Relaxed structures: PbGeSi4

Films of PbGeSi4 with (11-20) faces were cut to different thicknesses. Each has the bulk's composition, and bare surfaces. The in-plane lattice was held at the bulk's, and all atoms relaxed.

PbGeSi4 (P3m1), relaxed in PBE (VASP):
{"group": "P3m1", "cell": {"a": 4.068, "c": 10.063}, "sites": [["Ge", "1b", "1/3", "2/3", 0.1897], ["Pb", "1b", "1/3", "2/3", 0.9159], ["Si", "1a", 0, 0, 0.2652], ["Si", "1a", 0, 0, 0.5009], ["Si", "1c", "2/3", "1/3", 0.5723], ["Si", "1c", "2/3", "1/3", 0.8059]]}

The (11-20) surface of PbGeSi4 (P3m1), 4.1 Å film, relaxed in PBE (VASP):
12
Lattice="10.0647 0 0 0 7.0443 0 0 0 15.0342" pbc="T T F"
Si 1.691 5.674 5.842
Pb 1.239 1.523 6.384
Si 7.284 3.365 6.628
Si 3.769 5.425 6.822
Si 5.086 3.586 7.342
Ge 8.609 1.558 7.452
Ge 8.609 5.081 7.582
Si 5.086 0.064 7.692
Si 3.769 1.903 8.212
Si 7.284 6.887 8.407
Pb 1.239 5.045 8.65
Si 1.691 2.152 9.192

The (11-20) surface of PbGeSi4 (P3m1), 6.1 Å film, relaxed in PBE (VASP):
18
Lattice="10.0647 0 0 0 7.0443 0 0 0 17.0684" pbc="T T F"
Si 2.105 5.649 5.94
Ge 7.961 1.031 6.103
Pb 0.693 0.903 6.535
Si 4.1 5.822 7.123
Si 7.494 3.135 7.238
Si 5.216 3.767 7.263
Si 5.163 0.302 8.534
Si 7.539 0.616 8.534
Si 3.978 2.275 8.534
Si 1.679 2.419 8.534
Ge 8.347 5.038 8.534
Pb 1.189 5.092 8.534
Si 7.494 3.135 9.83
Si 5.216 3.767 9.805
Si 4.1 5.822 9.946
Pb 0.693 0.903 10.533
Ge 7.961 1.031 10.965
Si 2.105 5.649 11.128

The (11-20) surface of PbGeSi4 (P3m1), 8.1 Å film, relaxed in PBE (VASP):
24
Lattice="10.0647 0 0 0 7.0443 0 0 0 19.1026" pbc="T T F"
Si 2.13 5.688 5.796
Ge 7.977 1.119 6.297
Pb 0.749 0.863 6.591
Si 5.022 3.632 6.632
Si 4.101 5.765 7.05
Si 7.242 3.272 7.177
Pb 1.046 4.877 8.29
Si 7.467 0.169 8.539
Si 1.956 2.352 8.486
Si 4.298 2.425 8.545
Ge 8.292 4.902 8.543
Si 5.076 0.158 8.632
Si 5.076 3.68 10.47
Ge 8.292 1.38 10.559
Si 7.467 3.691 10.564
Si 1.956 5.874 10.617
Si 4.298 5.947 10.557
Pb 1.046 1.355 10.812
Si 7.242 6.794 11.925
Si 4.101 2.243 12.053
Si 5.022 0.109 12.471
Pb 0.749 4.385 12.511
Ge 7.977 4.641 12.806
Si 2.13 2.165 13.307
